Relaxed structures: Cd6Se5Te

Films of Cd6Se5Te with (10-10) faces were cut to different thicknesses. Each has the bulk's composition, and bare surfaces. Indices refer to the conventional cell of the ordered crystal (P31m). On the hexagonal axes of the simpler crystal in which Se and Te aren't told apart, (10-10) is of the type {11-20}. The in-plane lattice was held at the bulk's, and all atoms relaxed.

The (10-10) surface of Cd6Se5Te (P31m), 6.5 Å film, relaxed in r2SCAN (VASP):
12
Lattice="7.6038 0 0 0 7.1692 0 0 0 17.5515" pbc="T T F"
Se 2.677 0.924 6.433
Se 7.41 4.523 6.417
Cd 2.047 3.368 6.933
Cd 0.437 6.95 7.027
Cd 3.793 0.333 8.776
Se 6.435 0.995 8.776
Cd 6.483 3.72 8.776
Te 3.769 4.608 8.776
Cd 0.437 6.95 10.525
Cd 2.047 3.368 10.618
Se 2.677 0.924 11.118
Se 7.41 4.523 11.135

The (10-10) surface of Cd6Se5Te (P31m), 6.5 Å film, relaxed in PBEsol (GPAW):
12
Lattice="7.5171 0 0 0 7.0923 0 0 0 17.5515" pbc="T T F"
Se 7.323 4.477 6.435
Se 2.648 0.917 6.452
Cd 2.021 3.334 6.978
Cd 0.436 6.875 7.065
Cd 3.731 0.318 8.776
Se 6.343 0.986 8.776
Cd 6.426 3.674 8.776
Te 3.746 4.56 8.776
Cd 0.436 6.875 10.486
Cd 2.021 3.334 10.573
Se 2.648 0.917 11.1
Se 7.323 4.477 11.116

The (10-10) surface of Cd6Se5Te (P31m), 13.1 Å film, relaxed in r2SCAN (VASP):
24
Lattice="7.6038 0 0 0 7.1692 0 0 0 24.0813" pbc="T T F"
Se 7.455 4.479 6.331
Se 2.629 0.865 6.404
Cd 2.043 3.3 6.981
Cd 0.433 6.868 7.112
Cd 6.457 3.624 8.612
Cd 3.811 0.232 8.672
Se 6.401 0.942 8.778
Te 3.791 4.547 8.765
Se 2.529 0.952 10.938
Se 7.59 4.539 10.873
Cd 0.005 0.048 11.001
Cd 2.478 3.622 11.1
Cd 6.28 3.622 12.981
Cd 3.807 0.048 13.08
Se 6.331 0.952 13.144
Se 3.788 4.539 13.208
Se 2.599 0.942 15.304
Te 7.593 4.547 15.316
Cd 0.009 0.232 15.41
Cd 2.656 3.624 15.47
Cd 4.234 6.868 16.969
Cd 5.845 3.3 17.1
Se 6.43 0.865 17.677
Se 3.653 4.479 17.75

The (10-10) surface of Cd6Se5Te (P31m), 13.1 Å film, relaxed in PBEsol (GPAW):
24
Lattice="7.5171 0 0 0 7.0923 0 0 0 24.0813" pbc="T T F"
Se 7.37 4.433 6.387
Se 2.598 0.859 6.465
Cd 2.017 3.268 7.065
Cd 0.427 6.796 7.182
Cd 3.754 0.221 8.715
Cd 6.395 3.582 8.65
Se 6.315 0.933 8.818
Te 3.761 4.499 8.811
Se 7.506 4.49 10.886
Cd 0.006 0.046 11.008
Se 2.5 0.942 10.953
Cd 2.454 3.583 11.107
Cd 6.212 3.583 12.974
Cd 3.764 0.046 13.073
Se 6.258 0.942 13.128
Se 3.748 4.49 13.195
Se 2.557 0.933 15.264
Te 0.002 4.499 15.27
Cd 7.513 0.221 15.366
Cd 2.636 3.582 15.431
Cd 4.186 6.796 16.9
Cd 5.775 3.268 17.016
Se 6.357 0.859 17.616
Se 3.611 4.433 17.694

The (10-10) surface of Cd6Se5Te (P31m), 19.6 Å film, relaxed in r2SCAN (VASP):
36
Lattice="7.6038 0 0 0 7.1692 0 0 0 30.611" pbc="T T F"
Se 7.441 4.453 6.304
Se 2.625 0.834 6.39
Cd 2.031 3.272 6.936
Cd 0.426 6.838 7.087
Cd 6.457 3.598 8.594
Cd 3.801 0.213 8.667
Te 3.79 4.525 8.703
Se 6.395 0.917 8.75
Se 2.532 0.925 10.939
Se 7.589 4.516 10.853
Cd 0.009 0.025 10.965
Cd 2.476 3.595 11.024
Cd 6.293 3.605 12.98
Cd 3.807 0.031 13.105
Se 6.322 0.94 13.097
Se 3.808 4.53 13.11
Cd 0.02 0.19 15.306
Se 2.586 0.932 15.306
Cd 2.655 3.594 15.306
Te 7.603 4.53 15.306
Cd 3.807 0.031 17.506
Se 6.322 0.94 17.514
Se 3.808 4.53 17.501
Cd 6.293 3.605 17.631
Cd 0.009 0.025 19.646
Cd 2.476 3.595 19.587
Se 2.532 0.925 19.672
Se 7.589 4.516 19.758
Cd 3.801 0.213 21.944
Se 6.395 0.917 21.861
Te 3.79 4.525 21.908
Cd 6.457 3.598 22.017
Cd 0.426 6.838 23.524
Cd 2.031 3.272 23.675
Se 2.625 0.834 24.221
Se 7.441 4.453 24.307

The (10-10) surface of Cd6Se5Te (P31m), 19.6 Å film, relaxed in PBEsol (GPAW):
36
Lattice="7.5171 0 0 0 7.0923 0 0 0 30.611" pbc="T T F"
Se 7.355 4.409 6.397
Se 2.597 0.83 6.484
Cd 2.006 3.242 7.051
Cd 0.421 6.769 7.19
Cd 3.744 0.204 8.744
Cd 6.395 3.56 8.669
Se 6.31 0.91 8.825
Te 3.76 4.479 8.781
Se 7.504 4.468 10.905
Cd 0.008 0.025 11.008
Se 2.502 0.917 10.988
Cd 2.452 3.558 11.066
Cd 6.223 3.563 13.01
Cd 3.765 0.028 13.13
Se 6.251 0.927 13.122
Se 3.765 4.479 13.135
Cd 0.02 0.18 15.306
Se 2.555 0.92 15.306
Cd 2.62 3.553 15.306
Te 7.515 4.479 15.306
Cd 3.765 0.028 17.481
Se 6.251 0.927 17.489
Se 3.765 4.479 17.476
Cd 6.223 3.563 17.601
Cd 2.452 3.558 19.545
Cd 0.008 0.025 19.603
Se 2.502 0.917 19.623
Se 7.504 4.468 19.706
Se 6.31 0.91 21.786
Te 3.76 4.479 21.83
Cd 3.744 0.204 21.867
Cd 6.395 3.56 21.942
Cd 0.421 6.769 23.421
Cd 2.006 3.242 23.56
Se 2.597 0.83 24.127
Se 7.355 4.409 24.215
